Relaxed structures: Sc2AlN3

In Sc2AlN3, every Al atom was replaced by B or In. Each began in the structure of Sc2AlN3, and the atoms and the lattice relaxed within its symmetry.

Sc2AlN3 (P-3m1), relaxed in PW91 (SIESTA):
{"group": "P-3m1", "cell": {"a": 3.108, "c": 7.552}, "sites": [["Al", "1b", 0, 0, 0.5], ["N", "1a", 0, 0, 0], ["N", "2d", "1/3", "2/3", 0.651], ["Sc", "2d", "1/3", "2/3", 0.1749]]}

Sc2BN3 (P-3m1), unstable to distortion according to a learned potential, relaxed in r2SCAN (VASP):
{"group": "P-3m1", "cell": {"a": 3.019, "c": 7.176}, "sites": [["B", "1b", 0, 0, 0.5], ["N", "1a", 0, 0, 0], ["N", "2d", "1/3", "2/3", 0.6324], ["Sc", "2d", "1/3", "2/3", 0.1862]]}

Sc2BN3 (P-3m1), unstable to distortion according to a learned potential, relaxed in PW91 (SIESTA):
{"group": "P-3m1", "cell": {"a": 3.028, "c": 7.192}, "sites": [["B", "1b", 0, 0, 0.5], ["N", "1a", 0, 0, 0], ["N", "2d", "1/3", "2/3", 0.6328], ["Sc", "2d", "1/3", "2/3", 0.1858]]}

Sc2InN3 (P-3m1), relaxed in PW91 (SIESTA):
{"group": "P-3m1", "cell": {"a": 3.26, "c": 7.884}, "sites": [["In", "1b", 0, 0, 0.5], ["N", "1a", 0, 0, 0], ["N", "2d", "1/3", "2/3", 0.6784], ["Sc", "2d", "1/3", "2/3", 0.1648]]}
